Relaxed structures: Ta3Co5

A uniaxial stress strained Ta3Co5 along [010]. Positive strain is tensile. Indices refer to the conventional cell of the ordered crystal (Cmmm). On the tetragonal axes of the simpler crystal in which Co and Ta aren't told apart, [010] is of the type <110>. The atoms and the rest of the lattice relaxed, so that the only stress is the imposed one.

Ta3Co5 (Cmmm), -1.2% uniaxial strain along [010], relaxed in r2SCAN (VASP):
{"group": "Cmmm", "cell": {"a": 6.891, "b": 7.702, "c": 3.878}, "sites": [["Co", "2b", 0, 0.5, 0], ["Co", "4e", 0.25, 0.25, 0], ["Co", "4h", 0.2241, 0, 0.5], ["Ta", "2a", 0, 0, 0], ["Ta", "4j", 0, 0.2907, 0.5]]}

Ta3Co5 (Cmmm), -1.2% uniaxial strain along [010], relaxed in PBEsol (VASP):
{"group": "Cmmm", "cell": {"a": 6.896, "b": 7.644, "c": 3.849}, "sites": [["Co", "2b", 0, 0.5, 0], ["Co", "4e", 0.25, 0.25, 0], ["Co", "4h", 0.2267, 0, 0.5], ["Ta", "2a", 0, 0, 0], ["Ta", "4j", 0, 0.289, 0.5]]}

Ta3Co5 (Cmmm), -2.4% uniaxial strain along [010], relaxed in r2SCAN (VASP):
{"group": "Cmmm", "cell": {"a": 6.944, "b": 7.608, "c": 3.882}, "sites": [["Co", "2b", 0, 0.5, 0], ["Co", "4e", 0.25, 0.25, 0], ["Co", "4h", 0.2253, 0, 0.5], ["Ta", "2a", 0, 0, 0], ["Ta", "4j", 0, 0.2901, 0.5]]}

Ta3Co5 (Cmmm), -2.4% uniaxial strain along [010], relaxed in PBEsol (VASP):
{"group": "Cmmm", "cell": {"a": 6.94, "b": 7.551, "c": 3.858}, "sites": [["Co", "2b", 0, 0.5, 0], ["Co", "4e", 0.25, 0.25, 0], ["Co", "4h", 0.2273, 0, 0.5], ["Ta", "2a", 0, 0, 0], ["Ta", "4j", 0, 0.2885, 0.5]]}

Ta3Co5 (Cmmm), -3.6% uniaxial strain along [010], relaxed in r2SCAN (VASP):
{"group": "Cmmm", "cell": {"a": 6.992, "b": 7.514, "c": 3.89}, "sites": [["Co", "2b", 0, 0.5, 0], ["Co", "4e", 0.25, 0.25, 0], ["Co", "4h", 0.2262, 0, 0.5], ["Ta", "2a", 0, 0, 0], ["Ta", "4j", 0, 0.2895, 0.5]]}

Ta3Co5 (Cmmm), -3.6% uniaxial strain along [010], relaxed in PBEsol (VASP):
{"group": "Cmmm", "cell": {"a": 6.981, "b": 7.458, "c": 3.87}, "sites": [["Co", "2b", 0, 0.5, 0], ["Co", "4e", 0.25, 0.25, 0], ["Co", "4h", 0.2279, 0, 0.5], ["Ta", "2a", 0, 0, 0], ["Ta", "4j", 0, 0.288, 0.5]]}

Ta3Co5 (Cmmm), -3.6% uniaxial strain along [010], other dimensions held, relaxed in r2SCAN (VASP):
{"group": "Cmmm", "cell": {"a": 6.833, "b": 7.514, "c": 3.879}, "sites": [["Co", "2b", 0, 0.5, 0], ["Co", "4e", 0.25, 0.25, 0], ["Co", "4h", 0.2237, 0, 0.5], ["Ta", "2a", 0, 0, 0], ["Ta", "4j", 0, 0.2901, 0.5]]}

Ta3Co5 (Cmmm), -3.6% uniaxial strain along [010], other dimensions held, relaxed in PBEsol (VASP):
{"group": "Cmmm", "cell": {"a": 6.847, "b": 7.458, "c": 3.844}, "sites": [["Co", "2b", 0, 0.5, 0], ["Co", "4e", 0.25, 0.25, 0], ["Co", "4h", 0.2268, 0, 0.5], ["Ta", "2a", 0, 0, 0], ["Ta", "4j", 0, 0.2881, 0.5]]}
